Relaxed structures: CaMgP

One point defect at a time was put into CaMgP: Mg vacancy; P vacancy; Ca vacancy. The perfect cell has 30 atoms. Its lattice was held, and the atoms relaxed.

A neutral Mg vacancy in CaMgP (I4/mmm), 30-atom cell, relaxed in r2SCAN:
{"group": "C2/m", "cell": {"a": 13.054, "b": 14.944, "c": 9.231, "beta": 135.0}, "sites": [["Ca", "4g", 0, 0.3266, 0], ["Ca", "8j", 0.1018, 0.1714, 0.4], ["Ca", "8j", 0.1962, 0.3262, 0.793], ["Mg", "2c", 0, 0, 0.5], ["Mg", "4i", 0.0882, 0.5, 0.8541], ["Mg", "4i", 0.0939, 0, 0.9043], ["Mg", "4i", 0.1947, 0.5, 0.2773], ["Mg", "4i", 0.2373, 0, 0.3356], ["P", "4g", 0, 0.1296, 0], ["P", "8j", 0.1014, 0.3674, 0.394], ["P", "8j", 0.1981, 0.1278, 0.8019]]}

A neutral Mg vacancy in CaMgP (I4/mmm), 30-atom cell, relaxed in PBEsol:
{"group": "C2/m", "cell": {"a": 12.946, "b": 14.838, "c": 9.154, "beta": 135.0}, "sites": [["Ca", "4h", 0, 0.1739, 0.5], ["Ca", "8j", 0.102, 0.3282, 0.9003], ["Ca", "8j", 0.1966, 0.1748, 0.2934], ["Mg", "2b", 0, 0.5, 0], ["Mg", "4i", 0.09, 0, 0.3541], ["Mg", "4i", 0.0925, 0.5, 0.4023], ["Mg", "4i", 0.1935, 0, 0.7771], ["Mg", "4i", 0.2378, 0.5, 0.8341], ["P", "4h", 0, 0.3702, 0.5], ["P", "8j", 0.101, 0.1333, 0.8939], ["P", "8j", 0.1984, 0.372, 0.3026]]}

A neutral Mg vacancy in CaMgP (I4/mmm), 30-atom cell, relaxed in r2SCAN+D4:
{"group": "C2/m", "cell": {"a": 13.019, "b": 14.9, "c": 9.206, "beta": 135.0}, "sites": [["Ca", "4g", 0, 0.3266, 0], ["Ca", "8j", 0.1018, 0.1715, 0.4001], ["Ca", "8j", 0.1962, 0.3261, 0.793], ["Mg", "2c", 0, 0, 0.5], ["Mg", "4i", 0.0886, 0.5, 0.8547], ["Mg", "4i", 0.0937, 0, 0.9038], ["Mg", "4i", 0.1946, 0.5, 0.2777], ["Mg", "4i", 0.2369, 0, 0.3348], ["P", "4g", 0, 0.1295, 0], ["P", "8j", 0.1014, 0.3674, 0.3941], ["P", "8j", 0.1982, 0.1278, 0.8019]]}

A neutral P vacancy in CaMgP (I4/mmm), 30-atom cell, relaxed in r2SCAN:
{"group": "I4", "cell": {"a": 9.231, "c": 14.944}, "sites": [["Ca", "2a", 0, 0, 0.2316], ["Ca", "2a", 0, 0, 0.5723], ["Ca", "8c", 0.1012, 0.2994, 0.7277], ["Ca", "8c", 0.1023, 0.307, 0.0729], ["Mg", "4b", 0, 0.5, 0.3994], ["Mg", "8c", 0.0999, 0.8008, 0.4003], ["Mg", "8c", 0.1002, 0.7993, 0.8979], ["P", "2a", 0, 0, 0.7681], ["P", "8c", 0.0996, 0.3, 0.2715], ["P", "8c", 0.1019, 0.3014, 0.5298]]}

A neutral P vacancy in CaMgP (I4/mmm), 30-atom cell, relaxed in PBEsol:
{"group": "I4", "cell": {"a": 9.154, "c": 14.838}, "sites": [["Ca", "2a", 0, 0, 0.4304], ["Ca", "2a", 0, 0, 0.7726], ["Ca", "8c", 0.1012, 0.2991, 0.9273], ["Ca", "8c", 0.1026, 0.3074, 0.2736], ["Mg", "4b", 0, 0.5, 0.0993], ["Mg", "8c", 0.0998, 0.7997, 0.0984], ["Mg", "8c", 0.1001, 0.8009, 0.6001], ["P", "2a", 0, 0, 0.9672], ["P", "8c", 0.0994, 0.3001, 0.471], ["P", "8c", 0.1019, 0.3015, 0.7301]]}

A neutral P vacancy in CaMgP (I4/mmm), 30-atom cell, relaxed in r2SCAN+D4:
{"group": "I4", "cell": {"a": 9.206, "c": 14.9}, "sites": [["Ca", "2a", 0, 0, 0.2313], ["Ca", "2a", 0, 0, 0.5724], ["Ca", "8c", 0.1011, 0.2994, 0.7276], ["Ca", "8c", 0.1023, 0.3067, 0.073], ["Mg", "4b", 0, 0.5, 0.3994], ["Mg", "8c", 0.0999, 0.8008, 0.4002], ["Mg", "8c", 0.1001, 0.7993, 0.8979], ["P", "2a", 0, 0, 0.7681], ["P", "8c", 0.0996, 0.3, 0.2714], ["P", "8c", 0.1019, 0.3014, 0.5298]]}

A neutral Ca vacancy in CaMgP (I4/mmm), 30-atom cell, relaxed in r2SCAN:
{"group": "I4", "cell": {"a": 9.231, "c": 14.944}, "sites": [["Ca", "2a", 0, 0, 0.5705], ["Ca", "8c", 0.0984, 0.2901, 0.0771], ["Ca", "8c", 0.1, 0.301, 0.7273], ["Mg", "4b", 0, 0.5, 0.4031], ["Mg", "8c", 0.0982, 0.804, 0.3921], ["Mg", "8c", 0.1002, 0.7995, 0.8994], ["P", "2a", 0, 0, 0.0198], ["P", "2a", 0, 0, 0.7696], ["P", "8c", 0.1007, 0.3021, 0.5297], ["P", "8c", 0.1033, 0.3089, 0.2761]]}

A neutral Ca vacancy in CaMgP (I4/mmm), 30-atom cell, relaxed in PBEsol:
{"group": "I4", "cell": {"a": 9.154, "c": 14.838}, "sites": [["Ca", "2a", 0, 0, 0.7713], ["Ca", "8c", 0.0983, 0.2903, 0.2775], ["Ca", "8c", 0.1, 0.3009, 0.9267], ["Mg", "4b", 0, 0.5, 0.1029], ["Mg", "8c", 0.0984, 0.8037, 0.5925], ["Mg", "8c", 0.1002, 0.7996, 0.0994], ["P", "2a", 0, 0, 0.2209], ["P", "2a", 0, 0, 0.9696], ["P", "8c", 0.1005, 0.3017, 0.7298], ["P", "8c", 0.1031, 0.309, 0.4753]]}

A neutral Ca vacancy in CaMgP (I4/mmm), 30-atom cell, relaxed in r2SCAN+D4:
{"group": "I4", "cell": {"a": 9.206, "c": 14.9}, "sites": [["Ca", "2a", 0, 0, 0.5707], ["Ca", "8c", 0.0984, 0.2901, 0.0773], ["Ca", "8c", 0.1001, 0.301, 0.7272], ["Mg", "4b", 0, 0.5, 0.4031], ["Mg", "8c", 0.0982, 0.804, 0.3922], ["Mg", "8c", 0.1002, 0.7995, 0.8994], ["P", "2a", 0, 0, 0.0201], ["P", "2a", 0, 0, 0.7698], ["P", "8c", 0.1005, 0.302, 0.5295], ["P", "8c", 0.1032, 0.3087, 0.276]]}
